Crystal record: Ta6MoW4Ir (Imm2)

This crystal was derived from Ta6Mo5Co (Immm) by replacing 80% of the Mo by W in an ordered pattern, then replacing Co by Ru, then replacing Ru by Ir.

Structure relaxed by r2SCAN in our DFT code. Relaxed separately: the hybrid HSE06 (our DFT code), the machine-learned potential SevenNet-l3i5 and the hybrid HISS (our DFT code).

Computing times, on virtual CPUs of a shared AMD EPYC server
Method | k-points | One run
r2SCAN (our DFT code) | 7×7×7 | 3.4 min on 1 CPU
r2SCAN (VASP) | 7×7×7 | not given
mBEEF (VASP) | 7×7×7 | not given
r2SCAN+rVV10 (our DFT code) | 7×7×7 | 96 s on 2 CPUs
HISS (our DFT code) | 7×7×7 | 90 s on 16 CPUs
HSE06 (our DFT code) | 7×7×7 | 88 s on 16 CPUs
SevenNet-l3i5 | n/a | under 1 s on 1 CPU
One run is the wall time to compute the 12-atom cell from scratch, at fixed geometry with those k-points, plus any analysis of its bands, orbitals and charges, which differs between methods.

HSE06 tends to make a metal's bands too wide and its moments too large, so a GGA is often nearer to measurement. HISS tends to make a metal's bands too wide and its moments too large, so a GGA is often nearer to measurement. HISS is a doubly range-separated hybrid on PBE, with exact exchange only at middle range. The density of states is a broadened average over interpolated bands, and can be 20% or more from the value at the Fermi level itself.

Method | Formation energy (eV/atom) | Volume per atom (Å³) | Bulk modulus (GPa) | Density of states within 0.4 eV of E_F (states/eV per atom)
r2SCAN | −0.250 | 16.63 | n/a | 0.49
HSE06 | −0.281 | 16.57 | n/a | 0.42
SevenNet-l3i5 | −0.227 | 16.94 | 256 | n/a
HISS | n/a | 16.48 | n/a | 0.41

It has no band gap in r2SCAN, and the states at the Fermi level are mainly W d and Ta d. It has none in HISS or HSE06 either.

At 0 K, SevenNet-l3i5 finds no imaginary vibration in a supercell of 48 atoms.

The crystal is orthorhombic, Imm2 (No. 44), with a = 4.551 Å, b = 6.429 Å, c = 13.638 Å. Its sites are Ir 2a (0, 0, 0.5002); W 2b (0, 1/2, 0.4994), 2a (0, 0, 0.8334), 2b (0, 1/2, 0.1658), 2b (1/2, 0, 0.3349); Mo 2a (0, 0, 0.1664); Ta 4d (0, 0.248, 0.0003), 4d (0, 0.252, 0.6672), 4d (0, 0.251, 0.3326).